Relaxed structures: Ba3GaN3

In Ba3GaN3, every Ga atom was replaced by Al or In. Each began in the structure of Ba3GaN3, and the atoms and the lattice relaxed within its symmetry.

Ba3GaN3 (P63/m), relaxed in r2SCAN (our DFT code):
{"group": "P6_3/m", "cell": {"a": 8.01, "c": 5.765}, "sites": [["Ba", "6h", 0.0692, 0.7077, 0.75], ["Ga", "2c", "1/3", "2/3", 0.25], ["N", "6h", 0.1083, 0.6911, 0.25]]}

Ba3GaN3 (P63/m), relaxed in PBEsol (our DFT code):
{"group": "P6_3/m", "cell": {"a": 7.916, "c": 5.696}, "sites": [["Ba", "6h", 0.0693, 0.7089, 0.75], ["Ga", "2c", "1/3", "2/3", 0.25], ["N", "6h", 0.1046, 0.6896, 0.25]]}

Ba3GaN3 (P63/m), relaxed in LDA (SIESTA):
{"group": "P6_3/m", "cell": {"a": 7.839, "c": 5.665}, "sites": [["Ba", "6h", 0.0736, 0.7127, 0.75], ["Ga", "2c", "1/3", "2/3", 0.25], ["N", "6h", 0.1023, 0.6904, 0.25]]}

Ba3AlN3 (P63/m), relaxed in r2SCAN (our DFT code):
{"group": "P6_3/m", "cell": {"a": 8.163, "c": 5.629}, "sites": [["Al", "2c", "1/3", "2/3", 0.25], ["Ba", "6h", 0.0644, 0.7023, 0.75], ["N", "6h", 0.1212, 0.6915, 0.25]]}

Ba3AlN3 (P63/m), relaxed in PBEsol (our DFT code):
{"group": "P6_3/m", "cell": {"a": 8.048, "c": 5.571}, "sites": [["Al", "2c", "1/3", "2/3", 0.25], ["Ba", "6h", 0.0657, 0.7047, 0.75], ["N", "6h", 0.1164, 0.6901, 0.25]]}

Ba3AlN3 (P63/m), relaxed in LDA (SIESTA):
{"group": "P6_3/m", "cell": {"a": 7.89, "c": 5.598}, "sites": [["Al", "2c", "1/3", "2/3", 0.25], ["Ba", "6h", 0.0734, 0.7118, 0.75], ["N", "6h", 0.113, 0.692, 0.25]]}

Ba3InN3 (P63/m), relaxed in PBEsol (our DFT code):
{"group": "P6_3/m", "cell": {"a": 8.064, "c": 5.778}, "sites": [["Ba", "6h", 0.0716, 0.7168, 0.75], ["In", "2c", "1/3", "2/3", 0.25], ["N", "6h", 0.0852, 0.6928, 0.25]]}

Ba3InN3 (P63/m), relaxed in LDA (SIESTA):
{"group": "P6_3/m", "cell": {"a": 8.02, "c": 5.722}, "sites": [["Ba", "6h", 0.0727, 0.7175, 0.75], ["In", "2c", "1/3", "2/3", 0.25], ["N", "6h", 0.0834, 0.6921, 0.25]]}

Ba3InN3 (P63/m), held on the lattice of Ba3GaN3, relaxed in r2SCAN (our DFT code):
{"group": "P6_3/m", "cell": {"a": 8.014, "c": 5.763}, "sites": [["Ba", "6h", 0.0744, 0.72, 0.75], ["In", "2c", "1/3", "2/3", 0.25], ["N", "6h", 0.085, 0.6932, 0.25]]}

Ba3InN3 (P63/m), held on the lattice of Ba3GaN3, relaxed in PBEsol (our DFT code):
{"group": "P6_3/m", "cell": {"a": 7.916, "c": 5.696}, "sites": [["Ba", "6h", 0.0741, 0.7199, 0.75], ["In", "2c", "1/3", "2/3", 0.25], ["N", "6h", 0.0815, 0.6911, 0.25]]}

Ba3InN3 (P63/m), held on the lattice of Ba3GaN3, relaxed in LDA (SIESTA):
{"group": "P6_3/m", "cell": {"a": 7.84, "c": 5.665}, "sites": [["Ba", "6h", 0.0758, 0.7205, 0.75], ["In", "2c", "1/3", "2/3", 0.25], ["N", "6h", 0.0797, 0.6913, 0.25]]}
